Relaxed structures: Ba5ZnCd5

Biaxial strain was applied to Ba5ZnCd5 in the (001) plane. Positive strain is tensile. Indices refer to the conventional cell of the ordered crystal (Amm2). On the hexagonal axes of the simpler crystal in which Cd and Zn aren't told apart, (001) is of the type {10-10}. The atoms and the rest of the lattice relaxed, so that the only stress is the imposed one.

Ba5ZnCd5 (Amm2), relaxed in HSE06:
{"group": "Amm2", "cell": {"a": 11.62, "b": 6.356, "c": 10.917}, "sites": [["Ba", "2a", 0, 0, 0.0004], ["Ba", "4c", 0.1967, 0, 0.6672], ["Ba", "4c", 0.3299, 0, 0.3333], ["Cd", "2a", 0, 0, 0.3351], ["Cd", "4c", 0.3099, 0, 0.9933], ["Cd", "4e", 0.5, 0.2335, 0.5938], ["Zn", "2b", 0.5, 0, 0.8226]]}

Ba5ZnCd5 (Amm2), -1% biaxial strain in the (001) plane, relaxed in r2SCAN:
{"group": "Amm2", "cell": {"a": 11.437, "b": 6.22, "c": 10.879}, "sites": [["Ba", "2a", 0, 0, 0.9981], ["Ba", "4c", 0.1961, 0, 0.6676], ["Ba", "4c", 0.3287, 0, 0.3343], ["Cd", "2a", 0, 0, 0.3294], ["Cd", "4c", 0.3124, 0, 0.993], ["Cd", "4e", 0.5, 0.2333, 0.5969], ["Zn", "2b", 0.5, 0, 0.8219]]}

Ba5ZnCd5 (Amm2), -1% biaxial strain in the (001) plane, relaxed in PBEsol:
{"group": "Amm2", "cell": {"a": 11.262, "b": 6.077, "c": 10.626}, "sites": [["Ba", "2a", 0, 0, 0.9978], ["Ba", "4c", 0.1948, 0, 0.6671], ["Ba", "4c", 0.3283, 0, 0.3342], ["Cd", "2a", 0, 0, 0.3291], ["Cd", "4c", 0.3065, 0, 0.994], ["Cd", "4e", 0.5, 0.236, 0.5952], ["Zn", "2b", 0.5, 0, 0.8254]]}

Ba5ZnCd5 (Amm2), -1% biaxial strain in the (001) plane, relaxed in HSE06:
{"group": "Amm2", "cell": {"a": 11.515, "b": 6.293, "c": 11.022}, "sites": [["Ba", "2a", 0, 0, 0.9976], ["Ba", "4c", 0.1961, 0, 0.6676], ["Ba", "4c", 0.3293, 0, 0.3346], ["Cd", "2a", 0, 0, 0.3286], ["Cd", "4c", 0.3095, 0, 0.994], ["Cd", "4e", 0.5, 0.2344, 0.5957], ["Zn", "2b", 0.5, 0, 0.8232]]}

Ba5ZnCd5 (Amm2), +1% biaxial strain in the (001) plane, relaxed in r2SCAN:
{"group": "Amm2", "cell": {"a": 11.668, "b": 6.346, "c": 10.659}, "sites": [["Ba", "2a", 0, 0, 0.0029], ["Ba", "4c", 0.1972, 0, 0.6667], ["Ba", "4c", 0.3298, 0, 0.3321], ["Cd", "2a", 0, 0, 0.3411], ["Cd", "4c", 0.3135, 0, 0.9917], ["Cd", "4e", 0.5, 0.2317, 0.5935], ["Zn", "2b", 0.5, 0, 0.8211]]}

Ba5ZnCd5 (Amm2), +1% biaxial strain in the (001) plane, relaxed in PBEsol:
{"group": "Amm2", "cell": {"a": 11.49, "b": 6.2, "c": 10.41}, "sites": [["Ba", "2a", 0, 0, 0.9972], ["Ba", "4c", 0.1951, 0, 0.3341], ["Ba", "4c", 0.3291, 0, 0.6679], ["Cd", "2a", 0, 0, 0.6588], ["Cd", "4c", 0.3072, 0, 0.0075], ["Cd", "4e", 0.5, 0.2348, 0.4082], ["Zn", "2b", 0.5, 0, 0.1754]]}

Ba5ZnCd5 (Amm2), +1% biaxial strain in the (001) plane, relaxed in HSE06:
{"group": "Amm2", "cell": {"a": 11.747, "b": 6.42, "c": 10.806}, "sites": [["Ba", "2a", 0, 0, 0.9971], ["Ba", "4c", 0.1971, 0, 0.3332], ["Ba", "4c", 0.3305, 0, 0.668], ["Cd", "2a", 0, 0, 0.659], ["Cd", "4c", 0.3102, 0, 0.0072], ["Cd", "4e", 0.5, 0.2328, 0.408], ["Zn", "2b", 0.5, 0, 0.1778]]}

Ba5ZnCd5 (Amm2), +2% biaxial strain in the (001) plane, relaxed in r2SCAN:
{"group": "Amm2", "cell": {"a": 11.784, "b": 6.409, "c": 10.563}, "sites": [["Ba", "2a", 0, 0, 0.9949], ["Ba", "4c", 0.1981, 0, 0.3337], ["Ba", "4c", 0.3304, 0, 0.6689], ["Cd", "2a", 0, 0, 0.6536], ["Cd", "4c", 0.3139, 0, 0.009], ["Cd", "4e", 0.5, 0.2312, 0.408], ["Zn", "2b", 0.5, 0, 0.1792]]}

Ba5ZnCd5 (Amm2), +2% biaxial strain in the (001) plane, relaxed in PBEsol:
{"group": "Amm2", "cell": {"a": 11.604, "b": 6.261, "c": 10.319}, "sites": [["Ba", "2a", 0, 0, 0.9949], ["Ba", "4c", 0.1958, 0, 0.3345], ["Ba", "4c", 0.3296, 0, 0.6689], ["Cd", "2a", 0, 0, 0.6533], ["Cd", "4c", 0.3077, 0, 0.0083], ["Cd", "4e", 0.5, 0.2343, 0.4097], ["Zn", "2b", 0.5, 0, 0.1757]]}

Ba5ZnCd5 (Amm2), +2% biaxial strain in the (001) plane, relaxed in HSE06:
{"group": "Amm2", "cell": {"a": 11.864, "b": 6.484, "c": 10.709}, "sites": [["Ba", "2a", 0, 0, 0.0053], ["Ba", "4c", 0.1979, 0, 0.6664], ["Ba", "4c", 0.3311, 0, 0.3308], ["Cd", "2a", 0, 0, 0.3466], ["Cd", "4c", 0.3105, 0, 0.9921], ["Cd", "4e", 0.5, 0.2324, 0.5904], ["Zn", "2b", 0.5, 0, 0.8219]]}

Ba5ZnCd5 (Amm2), +2% biaxial strain in the (001) plane, other dimensions held, relaxed in r2SCAN:
{"group": "Amm2", "cell": {"a": 11.784, "b": 6.409, "c": 10.765}, "sites": [["Ba", "2a", 0, 0, 0.9969], ["Ba", "4c", 0.1994, 0, 0.333], ["Ba", "4c", 0.3313, 0, 0.668], ["Cd", "2a", 0, 0, 0.6585], ["Cd", "4c", 0.3155, 0, 0.0085], ["Cd", "4e", 0.5, 0.231, 0.4063], ["Zn", "2b", 0.5, 0, 0.1798]]}

Ba5ZnCd5 (Amm2), +2% biaxial strain in the (001) plane, other dimensions held, relaxed in PBEsol:
{"group": "Amm2", "cell": {"a": 11.604, "b": 6.261, "c": 10.514}, "sites": [["Ba", "2a", 0, 0, 0.9968], ["Ba", "4c", 0.1972, 0, 0.3338], ["Ba", "4c", 0.3307, 0, 0.6681], ["Cd", "2a", 0, 0, 0.6581], ["Cd", "4c", 0.3091, 0, 0.0077], ["Cd", "4e", 0.5, 0.2341, 0.4081], ["Zn", "2b", 0.5, 0, 0.1762]]}

Ba5ZnCd5 (Amm2), +2% biaxial strain in the (001) plane, other dimensions held, relaxed in HSE06:
{"group": "Amm2", "cell": {"a": 11.864, "b": 6.484, "c": 10.913}, "sites": [["Ba", "2a", 0, 0, 0.0031], ["Ba", "4c", 0.1995, 0, 0.6669], ["Ba", "4c", 0.3319, 0, 0.3319], ["Cd", "2a", 0, 0, 0.3415], ["Cd", "4c", 0.3119, 0, 0.9926], ["Cd", "4e", 0.5, 0.2323, 0.5921], ["Zn", "2b", 0.5, 0, 0.8216]]}
